Relaxed structures: SnSi5

In SnSi5, every Sn atom was replaced by C, Ge or Pb. Each began in the structure of SnSi5, and the atoms and the lattice relaxed within its symmetry.

SnSi5 (C2/m), relaxed in r2SCAN (our DFT code):
{"group": "C2/m", "cell": {"a": 17.41, "b": 3.971, "c": 7.951, "beta": 103.19}, "sites": [["Si", "4i", 0.0383, 0, 0.8928], ["Si", "4i", 0.0401, 0, 0.3965], ["Si", "4i", 0.1165, 0.5, 0.9253], ["Si", "4i", 0.118, 0.5, 0.4421], ["Si", "4i", 0.1954, 0.5, 0.7237], ["Sn", "4i", 0.2102, 0.5, 0.2291]]}

SnSi5 (C2/m), relaxed in HSE06 (our DFT code):
{"group": "C2/m", "cell": {"a": 17.389, "b": 3.967, "c": 7.943, "beta": 103.19}, "sites": [["Si", "4i", 0.0383, 0, 0.8928], ["Si", "4i", 0.0401, 0, 0.3965], ["Si", "4i", 0.1166, 0.5, 0.9255], ["Si", "4i", 0.118, 0.5, 0.4419], ["Si", "4i", 0.1955, 0.5, 0.7237], ["Sn", "4i", 0.2102, 0.5, 0.2291]]}

SnSi5 (C2/m), relaxed in ωB97X (VASP):
{"group": "C2/m", "cell": {"a": 17.679, "b": 3.847, "c": 7.714, "beta": 102.6}, "sites": [["Si", "4i", 0.0386, 0, 0.8931], ["Si", "4i", 0.04, 0, 0.3962], ["Si", "4i", 0.117, 0.5, 0.9265], ["Si", "4i", 0.1182, 0.5, 0.4412], ["Si", "4i", 0.1955, 0.5, 0.7236], ["Sn", "4i", 0.2104, 0.5, 0.2293]]}

SnSi5 (C2/m), relaxed in optB88-vdW (CP2K):
{"group": "C2/m", "cell": {"a": 17.518, "b": 3.997, "c": 8.002, "beta": 103.19}, "sites": [["Si", "4i", 0.0381, 0, 0.8925], ["Si", "4i", 0.04, 0, 0.3966], ["Si", "4i", 0.1161, 0.5, 0.9247], ["Si", "4i", 0.1177, 0.5, 0.4423], ["Si", "4i", 0.1947, 0.5, 0.7234], ["Sn", "4i", 0.2105, 0.5, 0.2292]]}

CSi5 (C2/m), relaxed in r2SCAN (our DFT code):
{"group": "C2/m", "cell": {"a": 15.751, "b": 3.572, "c": 7.245, "beta": 103.1}, "sites": [["C", "4i", 0.2072, 0.5, 0.2326], ["Si", "4i", 0.0425, 0, 0.3905], ["Si", "4i", 0.0493, 0, 0.905], ["Si", "4i", 0.1377, 0.5, 0.4203], ["Si", "4i", 0.1426, 0.5, 0.9729], ["Si", "4i", 0.2265, 0.5, 0.7366]]}

CSi5 (C2/m), relaxed in HSE06 (our DFT code):
{"group": "C2/m", "cell": {"a": 15.735, "b": 3.566, "c": 7.228, "beta": 103.08}, "sites": [["C", "4i", 0.2074, 0.5, 0.2332], ["Si", "4i", 0.0424, 0, 0.3901], ["Si", "4i", 0.0496, 0, 0.9056], ["Si", "4i", 0.1376, 0.5, 0.42], ["Si", "4i", 0.1429, 0.5, 0.9737], ["Si", "4i", 0.2268, 0.5, 0.7366]]}

CSi5 (C2/m), relaxed in optB88-vdW (CP2K):
{"group": "C2/m", "cell": {"a": 15.819, "b": 3.594, "c": 7.252, "beta": 103.06}, "sites": [["C", "4i", 0.2068, 0.5, 0.2323], ["Si", "4i", 0.0426, 0, 0.3904], ["Si", "4i", 0.0494, 0, 0.9053], ["Si", "4i", 0.1369, 0.5, 0.4201], ["Si", "4i", 0.1418, 0.5, 0.9721], ["Si", "4i", 0.226, 0.5, 0.7362]]}

GeSi5 (C2/m), relaxed in r2SCAN (our DFT code):
{"group": "C2/m", "cell": {"a": 16.877, "b": 3.874, "c": 7.746, "beta": 103.27}, "sites": [["Ge", "4i", 0.2087, 0.5, 0.2291], ["Si", "4i", 0.041, 0, 0.8952], ["Si", "4i", 0.0415, 0, 0.3961], ["Si", "4i", 0.1234, 0.5, 0.9347], ["Si", "4i", 0.1237, 0.5, 0.4389], ["Si", "4i", 0.2059, 0.5, 0.7282]]}

GeSi5 (C2/m), relaxed in HSE06 (our DFT code):
{"group": "C2/m", "cell": {"a": 16.874, "b": 3.873, "c": 7.744, "beta": 103.26}, "sites": [["Ge", "4i", 0.2087, 0.5, 0.2291], ["Si", "4i", 0.041, 0, 0.8951], ["Si", "4i", 0.0415, 0, 0.3961], ["Si", "4i", 0.1232, 0.5, 0.9345], ["Si", "4i", 0.1236, 0.5, 0.4389], ["Si", "4i", 0.2058, 0.5, 0.7281]]}

GeSi5 (C2/m), relaxed in optB88-vdW (CP2K):
{"group": "C2/m", "cell": {"a": 16.986, "b": 3.898, "c": 7.796, "beta": 103.27}, "sites": [["Ge", "4i", 0.2088, 0.5, 0.229], ["Si", "4i", 0.0407, 0, 0.8948], ["Si", "4i", 0.0414, 0, 0.3962], ["Si", "4i", 0.1227, 0.5, 0.9336], ["Si", "4i", 0.1232, 0.5, 0.4394], ["Si", "4i", 0.205, 0.5, 0.7279]]}

PbSi5 (C2/m), relaxed in r2SCAN (our DFT code):
{"group": "C2/m", "cell": {"a": 17.62, "b": 3.996, "c": 8.009, "beta": 103.12}, "sites": [["Pb", "4i", 0.2105, 0.5, 0.2289], ["Si", "4i", 0.0375, 0, 0.8921], ["Si", "4i", 0.0397, 0, 0.3964], ["Si", "4i", 0.1142, 0.5, 0.9218], ["Si", "4i", 0.116, 0.5, 0.4433], ["Si", "4i", 0.1918, 0.5, 0.7221]]}

PbSi5 (C2/m), relaxed in HSE06 (our DFT code):
{"group": "C2/m", "cell": {"a": 17.576, "b": 3.992, "c": 7.996, "beta": 103.13}, "sites": [["Pb", "4i", 0.2105, 0.5, 0.229], ["Si", "4i", 0.0376, 0, 0.8922], ["Si", "4i", 0.0397, 0, 0.3964], ["Si", "4i", 0.1144, 0.5, 0.9224], ["Si", "4i", 0.1162, 0.5, 0.443], ["Si", "4i", 0.1923, 0.5, 0.7222]]}

PbSi5 (C2/m), relaxed in ωB97X (VASP):
{"group": "C2/m", "cell": {"a": 17.867, "b": 3.87, "c": 7.742, "beta": 102.47}, "sites": [["Pb", "4i", 0.2107, 0.5, 0.2292], ["Si", "4i", 0.0379, 0, 0.8925], ["Si", "4i", 0.0398, 0, 0.3963], ["Si", "4i", 0.115, 0.5, 0.9238], ["Si", "4i", 0.1166, 0.5, 0.4424], ["Si", "4i", 0.1929, 0.5, 0.7225]]}

PbSi5 (C2/m), relaxed in optB88-vdW (CP2K):
{"group": "C2/m", "cell": {"a": 17.712, "b": 4.022, "c": 8.059, "beta": 103.13}, "sites": [["Pb", "4i", 0.2108, 0.5, 0.2291], ["Si", "4i", 0.0373, 0, 0.8918], ["Si", "4i", 0.0397, 0, 0.3966], ["Si", "4i", 0.114, 0.5, 0.9215], ["Si", "4i", 0.1159, 0.5, 0.4435], ["Si", "4i", 0.1915, 0.5, 0.722]]}

GeSi5 (C2/m), held on the lattice of SnSi5, relaxed in r2SCAN (our DFT code):
{"group": "C2/m", "cell": {"a": 17.407, "b": 3.972, "c": 7.951, "beta": 103.19}, "sites": [["Ge", "4i", 0.2088, 0.5, 0.2291], ["Si", "4i", 0.041, 0, 0.895], ["Si", "4i", 0.0415, 0, 0.3962], ["Si", "4i", 0.1233, 0.5, 0.9343], ["Si", "4i", 0.1237, 0.5, 0.4392], ["Si", "4i", 0.2057, 0.5, 0.7281]]}

GeSi5 (C2/m), held on the lattice of SnSi5, relaxed in HSE06 (our DFT code):
{"group": "C2/m", "cell": {"a": 17.386, "b": 3.968, "c": 7.942, "beta": 103.19}, "sites": [["Ge", "4i", 0.2088, 0.5, 0.2291], ["Si", "4i", 0.0409, 0, 0.8949], ["Si", "4i", 0.0414, 0, 0.3962], ["Si", "4i", 0.1232, 0.5, 0.9342], ["Si", "4i", 0.1236, 0.5, 0.4392], ["Si", "4i", 0.2056, 0.5, 0.728]]}

GeSi5 (C2/m), held on the lattice of SnSi5, relaxed in optB88-vdW (CP2K):
{"group": "C2/m", "cell": {"a": 17.514, "b": 3.998, "c": 8.002, "beta": 103.19}, "sites": [["Ge", "4i", 0.209, 0.5, 0.2291], ["Si", "4i", 0.0407, 0, 0.8946], ["Si", "4i", 0.0414, 0, 0.3964], ["Si", "4i", 0.1226, 0.5, 0.9331], ["Si", "4i", 0.1232, 0.5, 0.4397], ["Si", "4i", 0.2047, 0.5, 0.7277]]}
